Orthorhombic Sc3RhGaAl2Ge2 from first principles

The starting structure is a calculated one from the Open Quantum Materials Database.

Method
The geometry is from r2SCAN (our DFT code, 500 eV cutoff) under symmetry constraints. Values from the hybrid HSE06 (our DFT code), the machine-learned potential SevenNet-0 and the hybrid HSE12 (our DFT code) follow a separate relaxation.

Computing times, on virtual CPUs of a shared AMD EPYC server
Method | k-points | One run
r2SCAN (our DFT code) | 8×6×6 | 1.7 min on 1 CPU
LAK (VASP) | 8×6×6 | not given
HSE06 (our DFT code) | 8×6×6 | 77 s on 6 CPUs
HSE12 (our DFT code) | 8×6×6 | 96 s on 6 CPUs
SevenNet-0 | n/a | under 1 s on 1 CPU
PBEsol+DMFT (w2dynamics) | 8×6×6 | not given
One run is the wall time to compute the 9-atom cell from scratch, at fixed geometry with those k-points, plus any analysis of its bands, orbitals and charges, which differs between methods. DMFT's k-points and times are for primitive cells, which can have fewer atoms, and one run covers its bands and all the iterations of its loop.

HSE06 tends to make a metal's bands too wide and its moments too large, so a GGA is often nearer to measurement. HSE12 tends to make a metal's bands too wide and its moments too large, so a GGA is often nearer to measurement. HSE12 is a refit of the screened hybrid HSE06, with more exact exchange. The density of states is a broadened average over interpolated bands, and can be 20% or more from the value at the Fermi level itself.

Structure
The crystal is orthorhombic, Amm2 (No. 38), with a = 4.060 Å, b = 11.484 Å, c = 6.670 Å. Its sites are Al 4e (1/2, 0.3825, 0.205); Sc 2a (0, 0, 0.002), 4d (0, 0.2068, 0.378); Ga 2b (1/2, 0, 0.347); Ge 4e (1/2, 0.1680, 0.085); Rh 2a (0, 0, 0.591).

Properties
Formation energy (eV/atom): r2SCAN gives −0.917, HSE06 gives −0.970, SevenNet-0 gives −0.848
Volume per atom (Å³): r2SCAN gives 17.28, HSE06 gives 17.25, SevenNet-0 gives 17.45, HSE12 gives 17.18
Bulk modulus (GPa): r2SCAN gives 113, SevenNet-0 gives 93
Density of states within 0.4 eV of E_F (states/eV per atom): r2SCAN gives 0.32, HSE06 gives 0.25, HSE12 gives 0.22
Shear modulus (GPa): r2SCAN gives 80, SevenNet-0 gives 26
Debye temperature from elasticity (K): r2SCAN gives 490, SevenNet-0 gives 283

It has no band gap in r2SCAN, and the states at the Fermi level are mainly Sc d. It has none in HSE06 or HSE12 either. Dynamical mean-field theory (PBEsol+DMFT in w2dynamics; U = 4.5 eV and J = 0.67 eV on Rh d) describes the paramagnet at 600 K. Such results depend on U and J. The paramagnet is a Fermi liquid. It has a mass enhancement of 1.0 and no large unscreened d moment.

Stability
At 0 K, PBEsol in our DFT code finds no imaginary vibration at the zone centre.